Relaxed structures: Pt3S4Te2

Films of Pt3S4Te2 were cut with (010) or (110) faces. Each has the bulk's composition, and bare surfaces. Indices refer to the conventional cell of the ordered crystal (C2/m). The in-plane lattice was held at the bulk's, and all atoms relaxed.

Pt3S4Te2 (C2/m), relaxed in PBEsol:
{"group": "C2/m", "cell": {"a": 6.452, "b": 11.165, "c": 5.117, "beta": 93.54}, "sites": [["Pt", "2a", 0, 0, 0], ["Pt", "4g", 0, 0.3264, 0], ["S", "8j", 0.1823, 0.1615, 0.2217], ["Te", "4i", 0.1713, 0.5, 0.2918]]}

The (010) surface of Pt3S4Te2 (C2/m), 11.3 Å film, relaxed in PBEsol:
18
Lattice="5.1183 0.0034 0 -0.4023 6.4398 0 0 0 22.5993" pbc="T T F"
S 3.939 1.952 6.794
S 0.777 4.492 6.794
Pt 0 0 6.877
Te 1.549 1.199 8.559
Pt -0.201 3.22 8.553
Te 3.168 5.244 8.559
S 3.847 1.999 10.309
S 0.869 4.444 10.309
Pt 0 0 10.425
Pt -0.201 3.22 12.174
S 1.07 1.225 12.291
S 3.646 5.219 12.291
Pt 0 0 14.046
Te 3.369 2.024 14.04
Te 1.347 4.419 14.04
Pt -0.201 3.22 15.722
S 0.978 1.272 15.806
S 3.738 5.171 15.806

The (110) surface of Pt3S4Te2 (C2/m), 11.3 Å film, relaxed in PBEsol:
18
Lattice="5.1183 0.0017 0 -0.2011 6.4444 0 0 0 22.5542" pbc="T T F"
S 3.964 4.145 6.5
Te 1.068 2 6.613
Pt 4.601 6.263 6.955
S 3.597 1.174 8.384
Pt 4.783 3.206 8.523
S 0.746 5.336 8.681
Pt 4.726 0.064 10.311
Te 3.102 4.291 10.265
S 0.684 2.196 10.442
S 3.42 0.981 12.112
Pt 4.496 3.116 12.244
Te 0.8 5.331 12.29
S 3.156 4.286 13.874
Pt 4.237 6.418 14.031
S 0.507 2.004 14.171
Pt 4.42 3.362 15.599
Te 3.035 1.178 15.942
S -0.062 5.477 16.054
